Relaxed structures: Pb2ZrTiO6

Shear strain was applied to Pb2ZrTiO6 between [001] and [010]. The strain is the decrease of the right angle between them, in hundredths of a radian. Indices refer to the conventional cell of the ordered crystal (Imm2). Only the atoms relaxed in the strained cells.

Pb2ZrTiO6 (Imm2), relaxed in r2SCAN (VASP) (doubtful: the cell's symmetry or starting geometry may have kept it from a lower structure):
{"group": "Imm2", "cell": {"a": 5.754, "b": 8.062, "c": 5.835}, "sites": [["O", "4c", 0.2321, 0, 0.2126], ["O", "4c", 0.25, 0.5, 0.2008], ["O", "4d", 0, 0.2425, 0.4487], ["Pb", "4d", 0, 0.2442, 0.0367], ["Ti", "2a", 0, 0, 0.4953], ["Zr", "2b", 0, 0.5, 0.4931]]}

Pb2ZrTiO6 (Imm2), +0.75% shear strain between [001] and [010], relaxed in r2SCAN (VASP):
{"group": "Cm", "cell": {"a": 9.917, "b": 5.754, "c": 5.835, "beta": 125.61}, "sites": [["O", "2a", 0.2449, 0, 0.7961], ["O", "2a", 0.2602, 0.5, 0.3103], ["O", "4b", 0.0066, 0.2334, 0.792], ["O", "4b", 0.0083, 0.2502, 0.3071], ["Pb", "2a", 0.2314, 0, 0.197], ["Pb", "2a", 0.2387, 0.5, 0.7046], ["Ti", "2a", 0.4978, 0.5, 0.5039], ["Zr", "2a", 0.4972, 0, 0.004]]}

Pb2ZrTiO6 (Imm2), +0.75% shear strain between [001] and [010], relaxed in PBEsol (Quantum ESPRESSO):
{"group": "Cm", "cell": {"a": 9.864, "b": 5.722, "c": 5.807, "beta": 125.63}, "sites": [["O", "2a", 0.2446, 0, 0.7968], ["O", "2a", 0.26, 0.5, 0.3095], ["O", "4b", 0.0056, 0.2329, 0.7908], ["O", "4b", 0.0086, 0.2506, 0.307], ["Pb", "2a", 0.2316, 0, 0.1982], ["Pb", "2a", 0.2402, 0.5, 0.7061], ["Ti", "2a", 0.4979, 0.5, 0.5033], ["Zr", "2a", 0.4973, 0, 0.0044]]}

Pb2ZrTiO6 (Imm2), +1.5% shear strain between [001] and [010], relaxed in r2SCAN (VASP):
{"group": "Cm", "cell": {"a": 9.881, "b": 5.754, "c": 5.835, "beta": 125.33}, "sites": [["O", "2a", 0.2453, 0, 0.7961], ["O", "2a", 0.2607, 0.5, 0.3104], ["O", "4b", 0.0071, 0.2336, 0.7924], ["O", "4b", 0.0096, 0.2499, 0.308], ["Pb", "2a", 0.2293, 0, 0.1958], ["Pb", "2a", 0.2367, 0.5, 0.7028], ["Ti", "2a", 0.4977, 0.5, 0.5041], ["Zr", "2a", 0.497, 0, 0.004]]}

Pb2ZrTiO6 (Imm2), +1.5% shear strain between [001] and [010], relaxed in PBEsol (Quantum ESPRESSO):
{"group": "Cm", "cell": {"a": 9.829, "b": 5.722, "c": 5.807, "beta": 125.35}, "sites": [["O", "2a", 0.2449, 0, 0.7965], ["O", "2a", 0.2605, 0.5, 0.3099], ["O", "4b", 0.0065, 0.2332, 0.7913], ["O", "4b", 0.0096, 0.2505, 0.3077], ["Pb", "2a", 0.2298, 0, 0.1971], ["Pb", "2a", 0.2378, 0.5, 0.7046], ["Ti", "2a", 0.4977, 0.5, 0.5035], ["Zr", "2a", 0.4971, 0, 0.0044]]}

Pb2ZrTiO6 (Imm2), +2.25% shear strain between [001] and [010], relaxed in r2SCAN (VASP):
{"group": "Cm", "cell": {"a": 9.846, "b": 5.754, "c": 5.836, "beta": 125.05}, "sites": [["O", "2a", 0.2456, 0, 0.7961], ["O", "2a", 0.2611, 0.5, 0.3106], ["O", "4b", 0.0076, 0.2337, 0.7926], ["O", "4b", 0.0106, 0.2498, 0.3088], ["Pb", "2a", 0.2276, 0, 0.1948], ["Pb", "2a", 0.2349, 0.5, 0.7012], ["Ti", "2a", 0.4977, 0.5, 0.5044], ["Zr", "2a", 0.4969, 0, 0.0042]]}

Pb2ZrTiO6 (Imm2), +2.25% shear strain between [001] and [010], relaxed in PBEsol (Quantum ESPRESSO):
{"group": "Cm", "cell": {"a": 9.794, "b": 5.722, "c": 5.807, "beta": 125.07}, "sites": [["O", "2a", 0.2452, 0, 0.7964], ["O", "2a", 0.2609, 0.5, 0.3101], ["O", "4b", 0.007, 0.2334, 0.7916], ["O", "4b", 0.0106, 0.2503, 0.3084], ["Pb", "2a", 0.228, 0, 0.1961], ["Pb", "2a", 0.236, 0.5, 0.703], ["Ti", "2a", 0.4977, 0.5, 0.5038], ["Zr", "2a", 0.497, 0, 0.0045]]}
